Computed properties of Ga6SbN2As5 (Cm)

This crystal was modelled from Ga6AlN2P5 (Cm; itself made from GaP by substitution) by replacing P by As, then replacing Al by Sb.

How was it computed?
r2SCAN: meta-GGA DFT (VASP), gave the structure
HSE06: hybrid DFT (VASP), at the r2SCAN geometry
PBEsol: plane-wave DFT (VASP), relaxed for itself
PET-OMat-S: machine-learned potential, relaxed for itself

Computing times, on virtual CPUs of a shared Intel Xeon server
Method | k-points | One run
r2SCAN (VASP) | 7×7×2 | 3.7 min on 12 CPUs
PBEsol (VASP) | 7×7×2 | 4.6 min on 4 CPUs
mBEEF (VASP) | 7×7×2 | 9.8 min on 4 CPUs
TPSS (VASP) | 7×7×2 | 9.1 min on 4 CPUs
B1WC (VASP) | 4×4×1 | 8.1 min on 16 CPUs
HSE06 (VASP) | 4×4×1 | 9.3 min on 16 CPUs
PET-OMat-S | n/a | under 1 s on 1 CPU
One run is the wall time to compute the 14-atom cell from scratch, at fixed geometry with those k-points, plus any analysis of its bands, orbitals and charges, which differs between methods.

A machine-learned potential finds that this structure, once disturbed, distorts and gains at least 34 meV per atom. Spin-orbit coupling is left out of the properties listed below, though the crystal holds Sb.

Where are the atoms?
The crystal is monoclinic (Cm). Its primitive cell in fractional coordinates:
a, b, c = 6.484, 6.484, 11.898 Å; α, β, γ = 91.8°, 91.8°, 33.89°
N 0.2596 0.2596 0.8062
N 0.5447 0.5447 0.876
Sb 0.1478 0.1478 0.5996
As 0.3891 0.3891 0.3224
As 0.6595 0.6595 0.4441
As 0.9372 0.9372 0.6337
As 0.8352 0.8352 0.0188
As 0.1111 0.1111 0.1438
Ga 0.0202 0.0202 0.9548
Ga 0.3037 0.3037 0.1347
Ga 0.5683 0.5683 0.2565
Ga 0.8552 0.8552 0.4403
Ga 0.411 0.411 0.7653
Ga 0.7075 0.7075 0.8539

Sb has 3 As at 2.65 to 2.66 Å.

What does the calculation predict?
Method | Band gap (eV) | Formation energy (eV/atom) | Volume per atom (Å³)
r2SCAN | 0.19 | −0.142 | 19.91
HSE06 | 0.51 | n/a | n/a
PBEsol | 0.00 | −0.066 | 19.62
PET-OMat-S | n/a | −0.061 | 20.52

What is known of its stability?
At 0 K, PET-OMat-S finds it unstable against strain.